Crystal record: HfW2SiC4 (P3m1)

This crystal was modelled from TiMo2SiC4 (P3m1; itself made from SiC by substitution) by replacing Mo by Cr, then replacing Ti by Hf, then replacing Cr by W.

Method
Our DFT code relaxed the cell in r2SCAN, with our DFT code's soft PAW datasets, plane waves to 500 eV, Gaussian smearing of 0.1 eV. A copy was also relaxed with the hybrid HSE06 (our DFT code) and PBEsol (our DFT code).

Computing times, on virtual CPUs of a shared AMD EPYC server
Method | k-points | One run
r2SCAN (our DFT code) | 13×13×4 | 66 s on 1 CPU
r2SCAN (VASP) | 13×13×4 | not given
PBEsol (our DFT code) | 13×13×4 | 50 s on 1 CPU
r2SCAN+rVV10 (our DFT code) | 13×13×4 | 42 s on 1 CPU
HSE06 (our DFT code) | 11×11×3 | 73 s on 4 CPUs
HSE12 (our DFT code) | 11×11×3 | 88 s on 4 CPUs
One run is the wall time to compute the 8-atom cell from scratch, at fixed geometry with those k-points, plus any analysis of its bands, orbitals and charges, which differs between methods.

The formation energy's elemental references include diamond-cubic C. HSE06 tends to make a metal's bands too wide and its moments too large, so a GGA is often nearer to measurement. The density of states is a broadened average over interpolated bands, and can be 20% or more from the value at the Fermi level itself.

Structure
The crystal is trigonal (P3m1). Its primitive cell in POSCAR format:
HfW2SiC4
1.0
3.3551 0 0
-1.6776 2.9056 0
0 0 10.6717
C Si Hf W
4 1 1 2
Direct
0 0 0.733
0.6667 0.3333 0.2369
0.3333 0.6667 0.5002
0.3333 0.6667 0.019
0.3333 0.6667 0.6832
0 0 0.943
0.6667 0.3333 0.4265
0.3333 0.6667 0.2102

Properties
Formation energy (eV/atom): r2SCAN gives 0.157, HSE06 gives 0.277, PBEsol gives 0.250
Volume per atom (Å³): r2SCAN gives 13.00, HSE06 gives 12.91, PBEsol gives 12.85
Bulk modulus (GPa): HSE06 gives 219, PBEsol gives 215
Density of states at E_F (states/eV per atom): r2SCAN gives 0.20, HSE06 gives 0.17, PBEsol gives 0.23
Shear modulus (GPa): PBEsol gives 49
Debye temperature from elasticity (K): PBEsol gives 316
Highest phonon at Γ (cm⁻¹): r2SCAN gives 780, PBEsol gives 790

It has no band gap in r2SCAN. It has none in HSE06 or HSE12 either. The machine-learned potential SevenNet-l3i5 has no result, as it relaxes the crystal to another structure.

Stability
At 0 K, r2SCAN finds no imaginary vibration at the zone centre. In r2SCAN it is unstable against its elements.